Relaxed structures: Ge3Sn2SiN8

One point defect at a time was put into Ge3Sn2SiN8: N vacancy (next to 2 Ge, 1 Si and 1 Sn); Ge vacancy. The perfect cell has 28 atoms. Its lattice was held, and the atoms relaxed.

A neutral N vacancy (next to 2 Ge, 1 Si and 1 Sn) in Ge3Sn2SiN8 (R-3m), 28-atom cell, relaxed in PBE:
27
Lattice="-6.0322 0 0 -3.0161 -5.2241 0 0 3.4827 9.8039" pbc="T T T"
Ge -1.541 -2.616 0.008
Ge -3.037 -0.027 0.008
N -6.043 -3.489 0.988
N -3.02 -3.242 1.227
N -4.318 -0.994 1.227
N -1.702 -0.982 1.197
Sn -6.024 0.005 1.845
Si -2.983 -1.722 2.441
Sn -6.021 -3.476 3.044
N -4.301 -2.483 3.701
N -7.695 -2.441 3.679
N -2.946 -0.22 3.679
N -5.952 0.046 3.913
Ge -3.015 -3.431 4.875
Ge -4.479 -0.896 4.875
Ge -7.464 -0.826 4.92
N -2.947 -1.702 5.905
N -5.948 -1.437 6.16
N -1.202 0.792 6.16
Sn -3.198 1.636 6.644
Si -6.216 -0.106 7.459
Sn -3.102 -1.791 7.94
N -7.428 -0.806 8.625
N -4.768 -0.739 8.574
N -6.04 1.464 8.574
N -3.022 1.738 8.781
Ge -4.524 0.871 9.788
